Relaxed structures: Mg2SSe

Biaxial strain was applied to Mg2SSe in the (001) plane. Positive strain is tensile. The atoms and the rest of the lattice relaxed, so that the only stress is the imposed one.

Mg2SSe (P-4m2), +1.2% biaxial strain in the (001) plane, relaxed in PBE (VASP):
{"group": "P-4m2", "cell": {"a": 4.182, "c": 5.736}, "sites": [["Mg", "2g", 0, 0.5, 0.2638], ["S", "1d", 0, 0, 0.5], ["Se", "1b", 0.5, 0.5, 0]]}

Mg2SSe (P-4m2), +2.4% biaxial strain in the (001) plane, relaxed in PBE (VASP):
{"group": "P-4m2", "cell": {"a": 4.231, "c": 5.631}, "sites": [["Mg", "2g", 0, 0.5, 0.2643], ["S", "1d", 0, 0, 0.5], ["Se", "1b", 0.5, 0.5, 0]]}

Mg2SSe (P-4m2), +3.6% biaxial strain in the (001) plane, relaxed in PBE (VASP):
{"group": "P-4m2", "cell": {"a": 4.281, "c": 5.521}, "sites": [["Mg", "2g", 0, 0.5, 0.2649], ["S", "1d", 0, 0, 0.5], ["Se", "1b", 0.5, 0.5, 0]]}

Mg2SSe (P-4m2), +3.6% biaxial strain in the (001) plane, other dimensions held, relaxed in PBE (VASP):
{"group": "P-4m2", "cell": {"a": 4.281, "c": 5.835}, "sites": [["Mg", "2g", 0, 0.5, 0.2635], ["S", "1d", 0, 0, 0.5], ["Se", "1b", 0.5, 0.5, 0]]}
